Relaxed structures: Mg2Cd5S5Se2

One point defect at a time was put into Mg2Cd5S5Se2: Mg vacancy (next to 3 S and 1 Se); Cd vacancy (site 5 of 5). The perfect cell has 28 atoms. Its lattice was held, and the atoms relaxed.

A neutral Mg vacancy (next to 3 S and 1 Se) in Mg2Cd5S5Se2 (Cm), 28-atom cell, spin-polarized, relaxed in r2SCAN (VASP):
27
Lattice="-6.9023 2.0844 -0.0227 0 8.3376 0 1.2141 -4.1688 -12.4053" pbc="T T T"
Mg 1.119 0.005 -12.394
S -1.262 0.01 -11.933
S -1.093 4.211 -11.929
Cd -1.933 -2.128 -10.666
Cd -1.824 2.167 -10.684
Se -4.59 6.226 -10.641
Se -4.438 2.078 -10.253
Cd -5.095 -0.159 -8.975
Cd -5.11 4.294 -8.954
S -0.693 -2.065 -8.414
S -0.682 2.066 -8.384
Cd -1.237 4.175 -7.089
Cd -1.198 -0.007 -6.995
Se -3.84 -0.023 -6.641
Se -3.846 4.185 -6.635
Cd -4.488 2.081 -5.155
Cd -4.482 6.25 -5.096
S -0.108 4.157 -4.822
S -0.094 0.012 -4.685
Mg -0.695 2.131 -3.532
Mg -0.598 6.208 -3.547
S -2.984 6.254 -3.063
S -3.105 2.079 -3.022
Cd -3.749 4.2 -1.735
Cd -3.657 8.298 -1.651
S -6.252 4.549 -1.545
S -6.184 7.953 -1.535

A neutral Mg vacancy (next to 3 S and 1 Se) in Mg2Cd5S5Se2 (Cm), 28-atom cell, spin-polarized, relaxed in PBEsol (VASP) (doubtful):
27
Lattice="-6.8565 2.0742 -0.0204 0 8.2968 0 1.2099 -4.1484 -12.3192" pbc="T T T"
S -1.212 0.003 -11.879
S -1.084 4.186 -11.872
Cd -1.907 -2.108 -10.632
Cd -1.771 2.137 -10.63
Se -4.568 6.185 -10.63
Se -4.378 2.064 -10.223
Cd -5.068 -0.148 -8.965
Cd -5.047 4.254 -8.923
S -0.689 -2.08 -8.378
S -0.648 2.078 -8.33
Cd -1.182 -0.01 -6.992
Cd -1.185 4.156 -6.98
Se -3.81 -0.032 -6.637
Se -3.798 4.17 -6.601
Cd -4.447 2.06 -5.137
Cd -4.442 6.228 -5.072
S -0.088 0.001 -4.709
S -0.087 4.156 -4.703
Mg -0.651 2.072 -3.448
Mg -0.601 6.234 -3.424
S -3.083 2.067 -3.018
S -3.033 6.233 -2.995
Cd -3.791 4.151 -1.71
Cd -3.729 8.293 -1.634
S -6.256 4.24 -1.385
S -6.215 8.23 -1.341
Mg -0.022 4.15 -0.127

A neutral Cd vacancy (site 5 of 5) in Mg2Cd5S5Se2 (Cm), 28-atom cell, relaxed in r2SCAN (VASP):
27
Lattice="-6.9023 2.0844 -0.0227 0 8.3376 0 1.2141 -4.1688 -12.4053" pbc="T T T"
S -1.212 -0.004 -12.009
S -1.201 4.185 -11.999
Cd -1.759 -2.08 -10.576
Cd -1.78 2.091 -10.621
Se -4.447 2.074 -10.376
Se -4.443 6.271 -10.347
Cd -5.192 4.155 -8.899
Cd -5.116 0.019 -8.795
S -0.685 -1.988 -8.303
S -0.732 2.028 -8.343
Cd -1.179 4.181 -7.111
Se -3.547 0.009 -6.689
Se -3.815 4.158 -6.63
Cd -4.541 1.988 -5.211
Cd -4.465 6.339 -5.224
S -0.092 -0.03 -4.759
S -0.077 4.174 -4.762
Mg -0.636 2.039 -3.603
Mg -0.663 6.275 -3.568
S -3.077 2.078 -3.089
S -3.095 6.252 -3.061
Cd -3.806 4.152 -1.77
Cd -3.798 8.346 -1.756
S -6.351 4.167 -1.426
S -6.347 8.334 -1.407
Mg -0.028 0.003 -0.192
Mg -0.043 4.16 -0.198

A neutral Cd vacancy (site 5 of 5) in Mg2Cd5S5Se2 (Cm), 28-atom cell, relaxed in PBEsol (VASP) (doubtful: it relaxed to a cell whose proportions differ from the given one's by over 8%):
27
Lattice="-6.8565 2.0742 -0.0204 0 8.2968 0 1.2099 -4.1484 -12.3192" pbc="T T T"
S -1.226 -0.004 -11.913
S -1.211 4.167 -11.897
Cd -1.755 -2.068 -10.487
Cd -1.774 2.083 -10.535
Se -4.421 2.061 -10.271
Se -4.418 6.243 -10.235
Cd -5.167 4.133 -8.814
Cd -5.088 0.02 -8.698
S -0.741 1.994 -8.269
S -0.69 -1.955 -8.228
Cd -1.163 4.161 -7.093
Se -3.469 0.012 -6.645
Se -3.777 4.133 -6.573
Cd -4.504 1.963 -5.178
Cd -4.419 6.318 -5.2
S -0.096 -0.033 -4.803
S -0.06 4.154 -4.765
Mg -0.619 2.02 -3.607
Mg -0.646 6.252 -3.567
S -3.061 2.066 -3.066
S -3.079 6.224 -3.038
Cd -3.776 4.132 -1.762
Cd -3.766 8.306 -1.742
S -6.3 4.144 -1.423
S -6.294 8.296 -1.4
Mg -0.031 0.004 -0.179
Mg -0.05 4.139 -0.193
